CuInSn (P42/mmc)

This crystal was derived from AuInSn (P42/mmc) by replacing Au by Cu.

r2SCAN: meta-GGA DFT, gave the structure
HSE06: hybrid DFT, relaxed for itself

Computing times, on virtual CPUs of a shared AMD EPYC server
Method | k-points | One run
r2SCAN | 8×8×6 | 47 s on 1 CPU
r2SCAN+D3(BJ)+SOC | 8×8×6 | 84 s on 2 CPUs
HSE06 | 7×7×5 | 54 s on 4 CPUs
HISS | 7×7×5 | 57 s on 4 CPUs
One run is the wall time to compute the 6-atom cell from scratch, at fixed geometry with those k-points, plus any analysis of its bands, orbitals and charges, which differs between methods.

The plasma energy is the unscreened one, from the bands' slopes on the Fermi surface, which was sampled on a fine grid of its own, and not on the k-mesh. It is not the plasmon's energy, which is shifted by transitions between bands. Among metals that have been measured, Drude fits to optical data mostly come within 10% of such values for simple and noble metals. They are up to about 40% lower for transition metals and their compounds, and lower still for strongly correlated ones. The mean over directions is a root mean square. The resistivity is only the part that phonons cause in a perfect, ordered crystal, by the Boltzmann equation with harmonic phonons and no thermal expansion. In tests, half of 74 compounds measured 1.1 to 2 times r2SCAN's value, or 1.2 to 2.1 times PBEsol's, in part from their defects. A quarter measured more, carbides often several times as much, and a few about a third less than was computed. The mean over directions is the inverse of the mean conductivity, and is near a polycrystal's value. HSE06 tends to make a metal's bands too wide and its moments too large, so a GGA is often nearer to measurement.

Tetragonal, P42/mmc (No. 131), with a = 4.476 Å, c = 6.406 Å
In 2e (0, 0, 1/4)
Sn 2f (1/2, 1/2, 1/4)
Cu 2c (0, 1/2, 0)

Property | Method and value
Formation energy (eV/atom) | r2SCAN gives −0.009, HSE06 gives −0.015
Volume per atom (Å³) | r2SCAN gives 21.39, HSE06 gives 21.77
Resistivity from phonons at 300 K (mean over directions), in μΩ cm | r2SCAN gives 8.1
Drude plasma energy (mean over directions), in eV | r2SCAN gives 7.56

It has no band gap in r2SCAN. It has none in HSE06 or HISS either.

At 0 K, r2SCAN finds no imaginary vibration in a supercell of 108 atoms.